Crystal record: Zr2CrTi3 (P63/mmc)

Zr2CrTi3 was modelled from Zr2CrMn3 (P63/mmc) by replacing Mn by Ti.

Method
Structure relaxed by PBEsol in our DFT code. Relaxed separately: the hybrid HSE06 (our DFT code), the machine-learned potential PET-OMat-S and the hybrid HISS (our DFT code).

Computing times, on virtual CPUs of a shared AMD EPYC server
Method | k-points | One run
PBEsol (our DFT code) | 8×8×4 | 32 s on 1 CPU
r2SCAN (VASP) | 8×8×4 | not given
TM (VASP) | 8×8×4 | not given
HSE06 (our DFT code) | 8×8×4 | 43 s on 12 CPUs
HISS (our DFT code) | 8×8×4 | 59 s on 12 CPUs
PET-OMat-S | n/a | under 1 s on 1 CPU
One run is the wall time to compute the 12-atom cell from scratch, at fixed geometry with those k-points, plus any analysis of its bands, orbitals and charges, which differs between methods.

The properties listed below are for a state with no moment on Cr. HSE06 tends to make a metal's bands too wide and its moments too large, so a GGA is often nearer to measurement. HISS tends to make a metal's bands too wide and its moments too large, so a GGA is often nearer to measurement. HISS is a doubly range-separated hybrid on PBE, with exact exchange only at middle range. The density of states is a broadened average over interpolated bands, and can be 20% or more from the value at the Fermi level itself.

Properties
Property | Method and value
Formation energy (eV/atom) | PBEsol gives 0.061, HSE06 gives 0.277, PET-OMat-S gives 0.076
Volume per atom (Å³) | PBEsol gives 17.44, HSE06 gives 18.06, PET-OMat-S gives 18.16, HISS gives 18.22
Density of states within 0.4 eV of E_F (states/eV per atom) | PBEsol gives 1.43, HSE06 gives 0.91, HISS gives 0.78

It has no band gap in PBEsol, and the states at the Fermi level are mainly Ti d, Zr d and Cr d. It has none in HSE06 or HISS either.

Stability
At 0 K, PBEsol finds a vibration that is very soft or unstable. In PBEsol it is unstable against its elements.

Structure
The crystal is hexagonal (P63/mmc). Its primitive cell in POSCAR format:
Zr2CrTi3
1.0
5.6978 0 0
-2.8489 4.9344 0
0 0 7.4453
Cr Ti Zr
2 6 4
Direct
0 0 0
0 0 0.5
0.8334 0.6668 0.25
0.1666 0.3332 0.75
0.1666 0.8334 0.75
0.8334 0.1666 0.25
0.3332 0.1666 0.25
0.6668 0.8334 0.75
0.3333 0.6667 0.0659
0.6667 0.3333 0.9341
0.6667 0.3333 0.5659
0.3333 0.6667 0.4341